Relaxed structures: MgZnSn2Sb4

In MgZnSn2Sb4, every Zn atom was replaced by Cu, Cd or Hg. Each began in the structure of MgZnSn2Sb4, and the atoms and the lattice relaxed within its symmetry.

MgZnSn2Sb4 (I-4), relaxed in r2SCAN (our DFT code):
{"group": "I-4", "cell": {"a": 6.424, "c": 38.527}, "sites": [["Mg", "2c", 0, 0.5, 0.25], ["Mg", "4e", 0, 0, 0.1653], ["Sb", "8g", 0.2256, 0.2523, 0.5404], ["Sb", "8g", 0.2351, 0.2546, 0.8788], ["Sb", "8g", 0.2466, 0.7483, 0.2929], ["Sn", "2a", 0, 0, 0], ["Sn", "2d", 0, 0.5, 0.75], ["Sn", "4e", 0, 0, 0.3366], ["Sn", "4f", 0, 0.5, 0.0804], ["Zn", "2b", 0, 0, 0.5], ["Zn", "4f", 0, 0.5, 0.5813]]}

MgZnSn2Sb4 (I-4), relaxed in PBEsol (our DFT code):
{"group": "I-4", "cell": {"a": 6.389, "c": 38.375}, "sites": [["Mg", "2b", 0, 0, 0.5], ["Mg", "4f", 0, 0.5, 0.0847], ["Sb", "8g", 0.2234, 0.7525, 0.7903], ["Sb", "8g", 0.2332, 0.7545, 0.1292], ["Sb", "8g", 0.2458, 0.2485, 0.543], ["Sn", "2a", 0, 0, 0], ["Sn", "2c", 0, 0.5, 0.25], ["Sn", "4e", 0, 0, 0.3301], ["Sn", "4f", 0, 0.5, 0.587], ["Zn", "2d", 0, 0.5, 0.75], ["Zn", "4e", 0, 0, 0.1688]]}

MgZnSn2Sb4 (I-4), relaxed in SG4 (VASP):
{"group": "I-4", "cell": {"a": 6.381, "c": 38.31}, "sites": [["Mg", "2b", 0, 0, 0.5], ["Mg", "4f", 0, 0.5, 0.0845], ["Sb", "8g", 0.2231, 0.7526, 0.7903], ["Sb", "8g", 0.2328, 0.7539, 0.1292], ["Sb", "8g", 0.2452, 0.2489, 0.543], ["Sn", "2a", 0, 0, 0], ["Sn", "2c", 0, 0.5, 0.25], ["Sn", "4e", 0, 0, 0.33], ["Sn", "4f", 0, 0.5, 0.5872], ["Zn", "2d", 0, 0.5, 0.75], ["Zn", "4e", 0, 0, 0.1688]]}

MgZnSn2Sb4 (I-4), relaxed in r2SCAN+rVV10 (our DFT code):
{"group": "I-4", "cell": {"a": 6.392, "c": 38.35}, "sites": [["Mg", "2c", 0, 0.5, 0.25], ["Mg", "4e", 0, 0, 0.1653], ["Sb", "8g", 0.2248, 0.2523, 0.5404], ["Sb", "8g", 0.2343, 0.2543, 0.879], ["Sb", "8g", 0.2462, 0.7483, 0.2929], ["Sn", "2a", 0, 0, 0], ["Sn", "2d", 0, 0.5, 0.75], ["Sn", "4e", 0, 0, 0.3368], ["Sn", "4f", 0, 0.5, 0.0802], ["Zn", "2b", 0, 0, 0.5], ["Zn", "4f", 0, 0.5, 0.5813]]}

MgZnSn2Sb4 (I-4), relaxed in HSE06 (our DFT code):
{"group": "I-4", "cell": {"a": 6.43, "c": 38.485}, "sites": [["Mg", "2b", 0, 0, 0.5], ["Mg", "4f", 0, 0.5, 0.0847], ["Sb", "8g", 0.2295, 0.7519, 0.7906], ["Sb", "8g", 0.238, 0.7547, 0.1284], ["Sb", "8g", 0.2474, 0.2491, 0.5427], ["Sn", "2a", 0, 0, 0], ["Sn", "2c", 0, 0.5, 0.25], ["Sn", "4e", 0, 0, 0.3308], ["Sn", "4f", 0, 0.5, 0.5861], ["Zn", "2d", 0, 0.5, 0.75], ["Zn", "4e", 0, 0, 0.1685]]}

MgZnSn2Sb4 (I-4), relaxed in HISS (our DFT code):
{"group": "I-4", "cell": {"a": 6.395, "c": 38.275}, "sites": [["Mg", "2b", 0, 0, 0.5], ["Mg", "4f", 0, 0.5, 0.0849], ["Sb", "8g", 0.2303, 0.7519, 0.7905], ["Sb", "8g", 0.2393, 0.7553, 0.1286], ["Sb", "8g", 0.2475, 0.2506, 0.5428], ["Sn", "2a", 0, 0, 0], ["Sn", "2c", 0, 0.5, 0.25], ["Sn", "4e", 0, 0, 0.3307], ["Sn", "4f", 0, 0.5, 0.5862], ["Zn", "2d", 0, 0.5, 0.75], ["Zn", "4e", 0, 0, 0.1686]]}

MgZnSn2Sb4 (I-4), relaxed in LDA (CP2K):
{"group": "I-4", "cell": {"a": 6.331, "c": 37.918}, "sites": [["Mg", "2b", 0, 0, 0.5], ["Mg", "4f", 0, 0.5, 0.0848], ["Sb", "8g", 0.2256, 0.7521, 0.7903], ["Sb", "8g", 0.235, 0.7555, 0.1292], ["Sb", "8g", 0.2461, 0.2499, 0.5429], ["Sn", "2a", 0, 0, 0], ["Sn", "2c", 0, 0.5, 0.25], ["Sn", "4e", 0, 0, 0.3303], ["Sn", "4f", 0, 0.5, 0.5869], ["Zn", "2d", 0, 0.5, 0.75], ["Zn", "4e", 0, 0, 0.169]]}

MgCuSn2Sb4 (I-4), relaxed in PBEsol (our DFT code):
{"group": "I-4", "cell": {"a": 6.331, "c": 37.76}, "sites": [["Cu", "2d", 0, 0.5, 0.75], ["Cu", "4e", 0, 0, 0.1706], ["Mg", "2b", 0, 0, 0.5], ["Mg", "4f", 0, 0.5, 0.087], ["Sb", "8g", 0.2026, 0.7551, 0.7885], ["Sb", "8g", 0.2255, 0.76, 0.1334], ["Sb", "8g", 0.2451, 0.2478, 0.5442], ["Sn", "2a", 0, 0, 0], ["Sn", "2c", 0, 0.5, 0.25], ["Sn", "4e", 0, 0, 0.3269], ["Sn", "4f", 0, 0.5, 0.5897]]}

MgCuSn2Sb4 (I-4), relaxed in HSE06 (our DFT code):
{"group": "I-4", "cell": {"a": 6.392, "c": 37.679}, "sites": [["Cu", "2d", 0, 0.5, 0.75], ["Cu", "4e", 0, 0, 0.17], ["Mg", "2b", 0, 0, 0.5], ["Mg", "4f", 0, 0.5, 0.0869], ["Sb", "8g", 0.2109, 0.755, 0.7885], ["Sb", "8g", 0.2311, 0.7593, 0.1325], ["Sb", "8g", 0.2468, 0.2488, 0.5439], ["Sn", "2a", 0, 0, 0], ["Sn", "2c", 0, 0.5, 0.25], ["Sn", "4e", 0, 0, 0.3276], ["Sn", "4f", 0, 0.5, 0.5888]]}

MgCdSn2Sb4 (I-4), relaxed in PBEsol (our DFT code):
{"group": "I-4", "cell": {"a": 6.527, "c": 38.64}, "sites": [["Cd", "2d", 0, 0.5, 0.75], ["Cd", "4e", 0, 0, 0.1662], ["Mg", "2b", 0, 0, 0.5], ["Mg", "4f", 0, 0.5, 0.0829], ["Sb", "8g", 0.2451, 0.7511, 0.7916], ["Sb", "8g", 0.2476, 0.7482, 0.1251], ["Sb", "8g", 0.249, 0.2496, 0.5417], ["Sn", "2a", 0, 0, 0], ["Sn", "2c", 0, 0.5, 0.25], ["Sn", "4e", 0, 0, 0.3329], ["Sn", "4f", 0, 0.5, 0.5837]]}

MgCdSn2Sb4 (I-4), relaxed in HSE06 (our DFT code):
{"group": "I-4", "cell": {"a": 6.563, "c": 38.729}, "sites": [["Cd", "2d", 0, 0.5, 0.75], ["Cd", "4e", 0, 0, 0.1661], ["Mg", "2b", 0, 0, 0.5], ["Mg", "4f", 0, 0.5, 0.0828], ["Sb", "8g", 0.2481, 0.2493, 0.3754], ["Sb", "8g", 0.249, 0.7496, 0.9584], ["Sb", "8g", 0.2494, 0.2497, 0.2082], ["Sn", "2a", 0, 0, 0], ["Sn", "2c", 0, 0.5, 0.25], ["Sn", "4e", 0, 0, 0.3333], ["Sn", "4f", 0, 0.5, 0.5833]]}

MgCdSn2Sb4 (I-4), relaxed in HISS (our DFT code):
{"group": "I-4", "cell": {"a": 6.526, "c": 38.539}, "sites": [["Cd", "2d", 0, 0.5, 0.75], ["Cd", "4e", 0, 0, 0.1662], ["Mg", "2b", 0, 0, 0.5], ["Mg", "4f", 0, 0.5, 0.083], ["Sb", "8g", 0.2474, 0.7496, 0.9584], ["Sb", "8g", 0.248, 0.7514, 0.6248], ["Sb", "8g", 0.2494, 0.7494, 0.2917], ["Sn", "2a", 0, 0, 0], ["Sn", "2c", 0, 0.5, 0.25], ["Sn", "4e", 0, 0, 0.3332], ["Sn", "4f", 0, 0.5, 0.5834]]}

MgHgSn2Sb4 (I-4), relaxed in PBEsol (our DFT code):
{"group": "I-4", "cell": {"a": 6.526, "c": 38.667}, "sites": [["Hg", "2d", 0, 0.5, 0.75], ["Hg", "4e", 0, 0, 0.1656], ["Mg", "2b", 0, 0, 0.5], ["Mg", "4f", 0, 0.5, 0.0827], ["Sb", "8g", 0.2422, 0.7523, 0.7917], ["Sb", "8g", 0.2471, 0.2525, 0.3749], ["Sb", "8g", 0.2486, 0.2498, 0.5417], ["Sn", "2a", 0, 0, 0], ["Sn", "2c", 0, 0.5, 0.25], ["Sn", "4e", 0, 0, 0.3325], ["Sn", "4f", 0, 0.5, 0.5838]]}

MgHgSn2Sb4 (I-4), relaxed in SG4 (VASP):
{"group": "I-4", "cell": {"a": 6.522, "c": 38.581}, "sites": [["Hg", "2d", 0, 0.5, 0.75], ["Hg", "4e", 0, 0, 0.1655], ["Mg", "2b", 0, 0, 0.5], ["Mg", "4f", 0, 0.5, 0.0826], ["Sb", "8g", 0.242, 0.7525, 0.7917], ["Sb", "8g", 0.2465, 0.2526, 0.3749], ["Sb", "8g", 0.2484, 0.25, 0.5417], ["Sn", "2a", 0, 0, 0], ["Sn", "2c", 0, 0.5, 0.25], ["Sn", "4e", 0, 0, 0.3324], ["Sn", "4f", 0, 0.5, 0.5839]]}

MgHgSn2Sb4 (I-4), relaxed in r2SCAN+rVV10 (our DFT code):
{"group": "I-4", "cell": {"a": 6.53, "c": 38.626}, "sites": [["Hg", "2d", 0, 0.5, 0.75], ["Hg", "4e", 0, 0, 0.1656], ["Mg", "2b", 0, 0, 0.5], ["Mg", "4f", 0, 0.5, 0.0828], ["Sb", "8g", 0.2439, 0.7521, 0.7917], ["Sb", "8g", 0.2468, 0.2515, 0.375], ["Sb", "8g", 0.249, 0.2497, 0.5417], ["Sn", "2a", 0, 0, 0], ["Sn", "2c", 0, 0.5, 0.25], ["Sn", "4e", 0, 0, 0.3326], ["Sn", "4f", 0, 0.5, 0.5837]]}

MgHgSn2Sb4 (I-4), relaxed in HSE06 (our DFT code):
{"group": "I-4", "cell": {"a": 6.554, "c": 38.754}, "sites": [["Hg", "2d", 0, 0.5, 0.75], ["Hg", "4e", 0, 0, 0.1657], ["Mg", "2b", 0, 0, 0.5], ["Mg", "4f", 0, 0.5, 0.0828], ["Sb", "8g", 0.246, 0.7515, 0.7917], ["Sb", "8g", 0.2476, 0.2502, 0.3751], ["Sb", "8g", 0.249, 0.7492, 0.9584], ["Sn", "2a", 0, 0, 0], ["Sn", "2c", 0, 0.5, 0.25], ["Sn", "4e", 0, 0, 0.3329], ["Sn", "4f", 0, 0.5, 0.5835]]}

MgHgSn2Sb4 (I-4), relaxed in HISS (our DFT code):
{"group": "I-4", "cell": {"a": 6.511, "c": 38.558}, "sites": [["Hg", "2b", 0, 0, 0.5], ["Hg", "4f", 0, 0.5, 0.5841], ["Mg", "2c", 0, 0.5, 0.25], ["Mg", "4e", 0, 0, 0.1671], ["Sb", "8g", 0.2465, 0.2516, 0.5416], ["Sb", "8g", 0.2473, 0.2492, 0.7083], ["Sb", "8g", 0.248, 0.7492, 0.1249], ["Sn", "2a", 0, 0, 0], ["Sn", "2d", 0, 0.5, 0.75], ["Sn", "4e", 0, 0, 0.3337], ["Sn", "4f", 0, 0.5, 0.0827]]}

MgHgSn2Sb4 (I-4), relaxed in LDA (CP2K):
{"group": "I-4", "cell": {"a": 6.468, "c": 38.235}, "sites": [["Hg", "2d", 0, 0.5, 0.75], ["Hg", "4e", 0, 0, 0.1661], ["Mg", "2b", 0, 0, 0.5], ["Mg", "4f", 0, 0.5, 0.0832], ["Sb", "8g", 0.245, 0.7516, 0.7916], ["Sb", "8g", 0.2485, 0.2506, 0.3748], ["Sb", "8g", 0.2492, 0.7494, 0.9582], ["Sn", "2a", 0, 0, 0], ["Sn", "2c", 0, 0.5, 0.25], ["Sn", "4e", 0, 0, 0.3327], ["Sn", "4f", 0, 0.5, 0.5837]]}

MgCdSn2Sb4 (I-4), held on the lattice of MgZnSn2Sb4, relaxed in r2SCAN (our DFT code):
{"group": "I-4", "cell": {"a": 6.433, "c": 38.438}, "sites": [["Cd", "2d", 0, 0.5, 0.75], ["Cd", "4e", 0, 0, 0.1658], ["Mg", "2b", 0, 0, 0.5], ["Mg", "4f", 0, 0.5, 0.0825], ["Sb", "8g", 0.2461, 0.7512, 0.7918], ["Sb", "8g", 0.2463, 0.2527, 0.3754], ["Sb", "8g", 0.2483, 0.7512, 0.4584], ["Sn", "2a", 0, 0, 0], ["Sn", "2c", 0, 0.5, 0.25], ["Sn", "4e", 0, 0, 0.3331], ["Sn", "4f", 0, 0.5, 0.5836]]}

MgCdSn2Sb4 (I-4), held on the lattice of MgZnSn2Sb4, relaxed in PBEsol (our DFT code):
{"group": "I-4", "cell": {"a": 6.404, "c": 38.231}, "sites": [["Cd", "2d", 0, 0.5, 0.75], ["Cd", "4e", 0, 0, 0.1658], ["Mg", "2b", 0, 0, 0.5], ["Mg", "4f", 0, 0.5, 0.0826], ["Sb", "8g", 0.2431, 0.7518, 0.7917], ["Sb", "8g", 0.2461, 0.7465, 0.1249], ["Sb", "8g", 0.2478, 0.7514, 0.4584], ["Sn", "2a", 0, 0, 0], ["Sn", "2c", 0, 0.5, 0.25], ["Sn", "4e", 0, 0, 0.3327], ["Sn", "4f", 0, 0.5, 0.5838]]}

MgCdSn2Sb4 (I-4), held on the lattice of MgZnSn2Sb4, relaxed in HSE06 (our DFT code):
{"group": "I-4", "cell": {"a": 6.438, "c": 38.403}, "sites": [["Cd", "2d", 0, 0.5, 0.75], ["Cd", "4e", 0, 0, 0.166], ["Mg", "2b", 0, 0, 0.5], ["Mg", "4f", 0, 0.5, 0.0827], ["Sb", "8g", 0.2474, 0.2514, 0.3755], ["Sb", "8g", 0.248, 0.7506, 0.7918], ["Sb", "8g", 0.249, 0.7506, 0.4585], ["Sn", "2a", 0, 0, 0], ["Sn", "2c", 0, 0.5, 0.25], ["Sn", "4e", 0, 0, 0.3334], ["Sn", "4f", 0, 0.5, 0.5833]]}

MgCdSn2Sb4 (I-4), held on the lattice of MgZnSn2Sb4, relaxed in HISS (our DFT code):
{"group": "I-4", "cell": {"a": 6.396, "c": 38.266}, "sites": [["Cd", "2b", 0, 0, 0.5], ["Cd", "4f", 0, 0.5, 0.5837], ["Mg", "2c", 0, 0.5, 0.25], ["Mg", "4e", 0, 0, 0.1671], ["Sb", "8g", 0.2484, 0.7504, 0.1253], ["Sb", "8g", 0.2492, 0.2502, 0.5418], ["Sb", "8g", 0.2496, 0.7502, 0.2916], ["Sn", "2a", 0, 0, 0], ["Sn", "2d", 0, 0.5, 0.75], ["Sn", "4e", 0, 0, 0.3333], ["Sn", "4f", 0, 0.5, 0.0834]]}
